Relaxed structures: Zr6C5

Films of Zr6C5 with (110) faces were cut to different thicknesses. Each has the bulk's composition, and bare surfaces. The in-plane lattice was held at the bulk's, and all atoms relaxed.

The (110) surface of Zr6C5 (C2/m), 4.7 Å film, relaxed in r2SCAN:
11
Lattice="5.7845 -0.0011 0 -0.9689 5.6961 0 0 0 16.9318" pbc="T T F"
Zr 1.944 2.076 6.619
C 1.101 0.17 6.96
Zr 4.936 3.756 7.339
C 3.729 1.687 7.753
Zr 1.938 5.245 8.22
C 0.967 3.086 8.466
Zr -0.004 0.928 8.712
C 3.99 4.484 9.178
Zr 2.783 2.416 9.592
C 1.803 0.306 9.971
Zr -0.009 4.096 10.313

The (110) surface of Zr6C5 (C2/m), 4.7 Å film, relaxed in PBEsol:
11
Lattice="5.7336 0.0001 0 -0.9593 5.6422 0 0 0 16.9318" pbc="T T F"
Zr 1.92 2.077 6.639
C 1.096 0.161 6.963
Zr 4.888 3.717 7.347
C 3.704 1.672 7.744
Zr 1.925 5.194 8.224
C 0.959 3.057 8.466
Zr -0.006 0.921 8.708
C 3.949 4.443 9.187
Zr 2.764 2.398 9.585
C 1.782 0.312 9.968
Zr -0.001 4.038 10.293

The (110) surface of Zr6C5 (C2/m), 9.5 Å film, relaxed in r2SCAN:
22
Lattice="5.7845 -0.0011 0 -0.9689 5.6961 0 0 0 21.6739" pbc="T T F"
Zr 1.96 2.064 6.595
C 1.091 0.172 6.973
Zr 4.878 3.763 7.405
C 3.768 1.677 7.624
Zr 1.91 5.247 8.16
C 0.952 3.056 8.356
Zr -0.013 0.941 8.731
C 3.89 4.534 9.195
Zr 2.806 2.457 9.633
C 1.941 0.302 10.056
Zr 0.016 3.991 10.445
Zr 2.886 5.269 11.229
C 1.929 3.261 11.618
Zr 1.065 1.106 12.041
C 4.797 4.724 12.479
Zr 3.884 2.622 12.943
C 2.919 0.507 13.318
Zr 0.992 4.012 13.514
C 0.103 1.886 14.05
Zr 3.809 5.495 14.269
C 2.78 3.391 14.701
Zr 1.911 1.499 15.079

The (110) surface of Zr6C5 (C2/m), 9.5 Å film, relaxed in PBEsol:
22
Lattice="5.7336 0.0001 0 -0.9593 5.6422 0 0 0 21.6739" pbc="T T F"
Zr 1.929 2.063 6.633
C 1.073 0.168 7.001
Zr 4.834 3.728 7.427
C 3.735 1.663 7.645
Zr 1.897 5.196 8.181
C 0.948 3.032 8.391
Zr -0.013 0.936 8.761
C 3.854 4.493 9.213
Zr 2.787 2.433 9.644
C 1.921 0.301 10.06
Zr 0.016 3.944 10.445
Zr 2.862 5.228 11.229
C 1.916 3.23 11.614
Zr 1.05 1.097 12.03
C 4.758 4.679 12.461
Zr 3.85 2.595 12.913
C 2.89 0.498 13.283
Zr 0.981 3.977 13.493
C 0.102 1.868 14.029
Zr 3.777 5.444 14.247
C 2.764 3.362 14.673
Zr 1.908 1.467 15.041

The (110) surface of Zr6C5 (C2/m), 14.2 Å film, relaxed in r2SCAN:
33
Lattice="5.7845 -0.0011 0 -0.9689 5.6961 0 0 0 26.416" pbc="T T F"
Zr 1.964 2.065 6.574
C 1.092 0.171 6.957
Zr 4.876 3.767 7.382
C 3.764 1.679 7.613
Zr 1.913 5.252 8.143
C 0.952 3.057 8.33
Zr -0.011 0.948 8.715
C 3.893 4.536 9.169
Zr 2.803 2.455 9.612
C 1.935 0.302 10.029
Zr 0.022 3.998 10.432
Zr 2.891 5.276 11.233
C 1.931 3.263 11.613
Zr 1.064 1.098 12.069
C 4.832 4.707 12.41
Zr 3.858 2.633 12.886
C 2.904 0.477 13.208
Zr 0.98 4.016 13.53
C 0.006 1.943 14.006
Zr 3.774 5.552 14.347
C 2.908 3.386 14.803
Zr 1.947 1.374 15.183
Zr 4.816 2.651 15.984
C 3.872 0.651 16.387
Zr 2.035 4.195 16.804
C 0.945 2.114 17.247
Zr 0.034 0.006 17.701
C 3.886 3.592 18.086
Zr 2.925 1.397 18.273
C 1.074 4.97 18.803
Zr -0.038 2.882 19.034
C 4.715 0.782 19.459
Zr 2.874 4.584 19.842

The (110) surface of Zr6C5 (C2/m), 14.2 Å film, relaxed in PBEsol:
33
Lattice="5.7336 0.0001 0 -0.9593 5.6422 0 0 0 26.416" pbc="T T F"
Zr 1.934 2.063 6.634
C 1.075 0.168 7.006
Zr 4.836 3.731 7.426
C 3.734 1.665 7.654
Zr 1.902 5.2 8.187
C 0.949 3.033 8.388
Zr -0.009 0.94 8.769
C 3.858 4.493 9.211
Zr 2.786 2.431 9.646
C 1.918 0.3 10.057
Zr 0.024 3.95 10.453
Zr 2.869 5.233 11.25
C 1.916 3.233 11.63
Zr 1.048 1.09 12.075
C 4.79 4.663 12.42
Zr 3.824 2.605 12.882
C 2.878 0.473 13.208
Zr 0.972 3.983 13.534
C 0.007 1.924 13.996
Zr 3.749 5.498 14.341
C 2.881 3.355 14.786
Zr 1.928 1.354 15.166
Zr 4.773 2.638 15.963
C 3.839 0.645 16.359
Zr 2.011 4.157 16.77
C 0.939 2.094 17.205
Zr 0.032 0.005 17.647
C 3.848 3.554 18.028
Zr 2.895 1.388 18.229
C 1.063 4.923 18.762
Zr -0.039 2.857 18.989
C 4.681 0.777 19.41
Zr 2.863 4.525 19.782
